Monoclinic Hf2TiNbO8 from first principles

Hf2TiNbO8 was derived from Hf2TiVO8 (Cm; itself made from TiO2 by substitution) by replacing V by Nb.

How was it computed?
The geometry is from PBEsol (VASP, 520 eV cutoff) under symmetry constraints. Values from the machine-learned potential CHGNet 0.3.0 follow a separate relaxation.

Computing times, on virtual CPUs of a shared server
Method | k-points | One run
PBEsol (VASP) | 8×8×5 | 4.3 min on 16 CPUs
r2SCAN+rVV10 (VASP) | 8×8×5 | 20 min on 12 CPUs
CHGNet 0.3.0 | n/a | under 1 s on 1 CPU
One run is the wall time to compute the 12-atom cell from scratch, at fixed geometry with those k-points, plus any analysis of its bands, orbitals and charges, which differs between methods.

PBEsol often misses the gap of magnetic compounds like this one. The spins were started parallel, and another order may lie lower.

What does the calculation predict?
Property | Method and value
Formation energy (eV/atom) | PBEsol gives −3.207
Spin moment per atom (μB) | PBEsol gives 0.04
Volume per atom (Å³) | PBEsol gives 13.53, CHGNet 0.3.0 gives 14.03
Bulk modulus (GPa) | CHGNet 0.3.0 gives 133

It has no band gap in PBEsol, and the states at the Fermi level are mainly Ti d and Nb d.

What is known of its stability?
At 0 K, CHGNet 0.3.0 finds no imaginary vibration at the zone centre.

Where are the atoms?
Monoclinic, Cm (No. 8), with a = 12.777 Å, b = 3.895 Å, c = 6.821 Å, β = 106.9°
O 2a (0.0642, 0, 0.376), 2a (0.6366, 0, 0.707), 2a (0.1370, 0, 0.001), 2a (0.9448, 0, 0.631), 2a (0.7341, 0, 0.339), 2a (0.8709, 0, 0.001), 2a (0.2589, 0, 0.641), 2a (0.3580, 0, 0.307)
Ti 2a (0.0995, 0, 0.706)
Nb 2a (0.1929, 0, 0.279)
Hf 2a (0.8017, 0, 0.714), 2a (0.9013, 0, 0.298)